Relaxed structures: PbSnS2

In PbSnS2, every Pb atom was replaced by Zn, Ge or Cd. Each began in the structure of PbSnS2, and the atoms and the lattice relaxed within its symmetry.

PbSnS2 (C2/m), relaxed in SOGGA11 (VASP):
{"group": "C2/m", "cell": {"a": 13.592, "b": 4.099, "c": 7.106, "beta": 100.11}, "sites": [["Pb", "4i", 0.1281, 0.5, 0.8746], ["S", "2a", 0, 0, 0], ["S", "2d", 0, 0.5, 0.5], ["S", "4i", 0.2462, 0.5, 0.2657], ["Sn", "4i", 0.1219, 0, 0.3753]]}

PbSnS2 (C2/m), relaxed in HSE06 (our DFT code):
{"group": "C2/m", "cell": {"a": 13.831, "b": 4.166, "c": 7.22, "beta": 100.03}, "sites": [["Pb", "4i", 0.1248, 0.5, 0.8736], ["S", "2a", 0, 0, 0], ["S", "2d", 0, 0.5, 0.5], ["S", "4i", 0.2483, 0.5, 0.2608], ["Sn", "4i", 0.1253, 0, 0.3778]]}

PbSnS2 (C2/m), relaxed in HSEsol (our DFT code):
{"group": "C2/m", "cell": {"a": 13.646, "b": 4.115, "c": 7.141, "beta": 100.12}, "sites": [["Pb", "4i", 0.1257, 0.5, 0.8741], ["S", "2a", 0, 0, 0], ["S", "2d", 0, 0.5, 0.5], ["S", "4i", 0.2479, 0.5, 0.2613], ["Sn", "4i", 0.1244, 0, 0.3769]]}

PbSnS2 (C2/m), relaxed in LDA (CP2K):
{"group": "C2/m", "cell": {"a": 13.476, "b": 4.066, "c": 7.052, "beta": 100.12}, "sites": [["Pb", "4i", 0.1266, 0.5, 0.8751], ["S", "2a", 0, 0, 0], ["S", "2d", 0, 0.5, 0.5], ["S", "4i", 0.2479, 0.5, 0.2595], ["Sn", "4i", 0.1235, 0, 0.3753]]}

ZnSnS2 (C2/m), unstable to distortion according to a learned potential, relaxed in PBEsol (our DFT code):
{"group": "C2/m", "cell": {"a": 12.435, "b": 3.785, "c": 6.845, "beta": 100.14}, "sites": [["S", "2a", 0, 0, 0], ["S", "2d", 0, 0.5, 0.5], ["S", "4i", 0.2347, 0, 0.7864], ["Sn", "4i", 0.1281, 0, 0.3699], ["Zn", "4i", 0.1319, 0.5, 0.8957]]}

ZnSnS2 (C2/m), unstable to distortion according to a learned potential, relaxed in HSE06 (our DFT code):
{"group": "C2/m", "cell": {"a": 12.635, "b": 3.811, "c": 7.044, "beta": 99.86}, "sites": [["S", "2a", 0, 0, 0], ["S", "2d", 0, 0.5, 0.5], ["S", "4i", 0.2327, 0, 0.7856], ["Sn", "4i", 0.1227, 0, 0.366], ["Zn", "4i", 0.14, 0.5, 0.9078]]}

ZnSnS2 (C2/m), unstable to distortion according to a learned potential, relaxed in HSEsol (our DFT code):
{"group": "C2/m", "cell": {"a": 12.456, "b": 3.774, "c": 6.933, "beta": 100.12}, "sites": [["S", "2a", 0, 0, 0], ["S", "2d", 0, 0.5, 0.5], ["S", "4i", 0.2331, 0, 0.786], ["Sn", "4i", 0.1252, 0, 0.3678], ["Zn", "4i", 0.1367, 0.5, 0.9035]]}

GeSnS2 (C2/m), unstable to distortion according to a learned potential, relaxed in PBEsol (our DFT code):
{"group": "C2/m", "cell": {"a": 12.894, "b": 3.913, "c": 6.926, "beta": 100.97}, "sites": [["Ge", "4i", 0.1288, 0.5, 0.8859], ["S", "2a", 0, 0, 0], ["S", "2d", 0, 0.5, 0.5], ["S", "4i", 0.2454, 0, 0.7777], ["Sn", "4i", 0.124, 0, 0.3697]]}

GeSnS2 (C2/m), unstable to distortion according to a learned potential, relaxed in SOGGA11 (VASP):
{"group": "C2/m", "cell": {"a": 12.738, "b": 3.846, "c": 6.901, "beta": 101.74}, "sites": [["Ge", "4i", 0.124, 0.5, 0.8808], ["S", "2a", 0, 0, 0], ["S", "2d", 0, 0.5, 0.5], ["S", "4i", 0.2428, 0, 0.778], ["Sn", "4i", 0.1286, 0, 0.3722]]}

GeSnS2 (C2/m), unstable to distortion according to a learned potential, relaxed in HSE06 (our DFT code):
{"group": "C2/m", "cell": {"a": 13.073, "b": 3.958, "c": 7.081, "beta": 100.82}, "sites": [["Ge", "4i", 0.1348, 0.5, 0.8927], ["S", "2a", 0, 0, 0], ["S", "2d", 0, 0.5, 0.5], ["S", "4i", 0.2487, 0, 0.7841], ["Sn", "4i", 0.1179, 0, 0.3633]]}

GeSnS2 (C2/m), unstable to distortion according to a learned potential, relaxed in HSEsol (our DFT code):
{"group": "C2/m", "cell": {"a": 12.894, "b": 3.911, "c": 6.982, "beta": 101.06}, "sites": [["Ge", "4i", 0.1322, 0.5, 0.8899], ["S", "2a", 0, 0, 0], ["S", "2d", 0, 0.5, 0.5], ["S", "4i", 0.2473, 0, 0.782], ["Sn", "4i", 0.1207, 0, 0.3664]]}

GeSnS2 (C2/m), unstable to distortion according to a learned potential, relaxed in LDA (CP2K):
{"group": "C2/m", "cell": {"a": 12.8, "b": 3.883, "c": 6.846, "beta": 100.86}, "sites": [["Ge", "4i", 0.1281, 0.5, 0.8843], ["S", "2a", 0, 0, 0], ["S", "2d", 0, 0.5, 0.5], ["S", "4i", 0.2452, 0, 0.7765], ["Sn", "4i", 0.1244, 0, 0.3701]]}

CdSnS2 (C2/m), relaxed in r2SCAN (our DFT code):
{"group": "C2/m", "cell": {"a": 13.177, "b": 3.992, "c": 6.926, "beta": 99.68}, "sites": [["Cd", "4i", 0.1263, 0.5, 0.8796], ["S", "2a", 0, 0, 0], ["S", "2d", 0, 0.5, 0.5], ["S", "4i", 0.2438, 0, 0.7676], ["Sn", "4i", 0.1257, 0, 0.3714]]}

CdSnS2 (C2/m), relaxed in PBEsol (our DFT code):
{"group": "C2/m", "cell": {"a": 13.033, "b": 3.958, "c": 6.822, "beta": 99.5}, "sites": [["Cd", "4i", 0.125, 0.5, 0.8787], ["S", "2a", 0, 0, 0], ["S", "2d", 0, 0.5, 0.5], ["S", "4i", 0.2438, 0, 0.7673], ["Sn", "4i", 0.1267, 0, 0.3724]]}

CdSnS2 (C2/m), relaxed in HSE06 (our DFT code):
{"group": "C2/m", "cell": {"a": 13.182, "b": 3.992, "c": 6.931, "beta": 99.62}, "sites": [["Cd", "4i", 0.1273, 0.5, 0.8804], ["S", "2a", 0, 0, 0], ["S", "2d", 0, 0.5, 0.5], ["S", "4i", 0.2435, 0, 0.7678], ["Sn", "4i", 0.1251, 0, 0.3709]]}

CdSnS2 (C2/m), relaxed in HSEsol (our DFT code):
{"group": "C2/m", "cell": {"a": 13.028, "b": 3.951, "c": 6.842, "beta": 99.57}, "sites": [["Cd", "4i", 0.1262, 0.5, 0.8796], ["S", "2a", 0, 0, 0], ["S", "2d", 0, 0.5, 0.5], ["S", "4i", 0.2434, 0, 0.7681], ["Sn", "4i", 0.1259, 0, 0.3714]]}

CdSnS2 (C2/m), held on the lattice of PbSnS2, relaxed in r2SCAN (our DFT code):
{"group": "C2/m", "cell": {"a": 13.812, "b": 4.168, "c": 7.233, "beta": 100.12}, "sites": [["Cd", "4i", 0.1377, 0.5, 0.8815], ["S", "2a", 0, 0, 0], ["S", "2d", 0, 0.5, 0.5], ["S", "4i", 0.2461, 0, 0.7736], ["Sn", "4i", 0.1171, 0, 0.3587]]}

CdSnS2 (C2/m), held on the lattice of PbSnS2, relaxed in PBEsol (our DFT code):
{"group": "C2/m", "cell": {"a": 13.637, "b": 4.117, "c": 7.139, "beta": 100.1}, "sites": [["Cd", "4i", 0.1328, 0.5, 0.8831], ["S", "2a", 0, 0, 0], ["S", "2d", 0, 0.5, 0.5], ["S", "4i", 0.2447, 0, 0.7702], ["Sn", "4i", 0.1212, 0, 0.3663]]}

CdSnS2 (C2/m), held on the lattice of PbSnS2, relaxed in HSE06 (our DFT code):
{"group": "C2/m", "cell": {"a": 13.826, "b": 4.169, "c": 7.227, "beta": 100.06}, "sites": [["Cd", "4i", 0.1408, 0.5, 0.8817], ["S", "2a", 0, 0, 0], ["S", "2d", 0, 0.5, 0.5], ["S", "4i", 0.2463, 0, 0.7739], ["Sn", "4i", 0.115, 0, 0.3563]]}

CdSnS2 (C2/m), held on the lattice of PbSnS2, relaxed in HSEsol (our DFT code):
{"group": "C2/m", "cell": {"a": 13.635, "b": 4.113, "c": 7.137, "beta": 100.12}, "sites": [["Cd", "4i", 0.1364, 0.5, 0.8828], ["S", "2a", 0, 0, 0], ["S", "2d", 0, 0.5, 0.5], ["S", "4i", 0.2448, 0, 0.7724], ["Sn", "4i", 0.1186, 0, 0.3622]]}
